Trigonal Sc2Hf3C4B from first principles

Sc2Hf3C4B was modelled from Sc2Hf3C4N (R3m; itself made from HfC by substitution) by replacing N by B.

Structure relaxed by PBEsol in the program VASP. Relaxed separately: the machine-learned potential MACE-MPA-0.

Computing times, on virtual CPUs of a shared server
Method | k-points | One run
PBEsol (VASP) | 12×12×12 | 3.7 min on 12 CPUs
MACE-MPA-0 | n/a | under 1 s on 1 CPU
One run is the wall time to compute the 10-atom cell from scratch, at fixed geometry with those k-points, plus any analysis of its bands, orbitals and charges, which differs between methods.

The density of states is a broadened average over interpolated bands, and can be 20% or more from the value at the Fermi level itself. The formation energy's elemental references include diamond-cubic C.

Trigonal, R3m (No. 160, hexagonal axes), with a = 3.265 Å, c = 41.162 Å
C 3a (0, 0, 0.3018), 3a (0, 0, 0.4969), 3a (0, 0, 0.1001), 3a (0, 0, 0.6995)
B 3a (0, 0, 0.9011)
Sc 3a (0, 0, 0.1954), 3a (0, 0, 0.3997)
Hf 3a (0, 0, 0.0028), 3a (0, 0, 0.6048), 3a (0, 0, 0.7980)

At 0 K, MACE-MPA-0 finds no imaginary vibration in a supercell of 40 atoms.

Method | Formation energy (eV/atom) | Volume per atom (Å³) | Bulk modulus (GPa) | Density of states at E_F (states/eV per atom)
PBEsol | −0.636 | 12.67 | n/a | 0.43
MACE-MPA-0 | −0.641 | 13.15 | 186 | n/a

It has no band gap in PBEsol.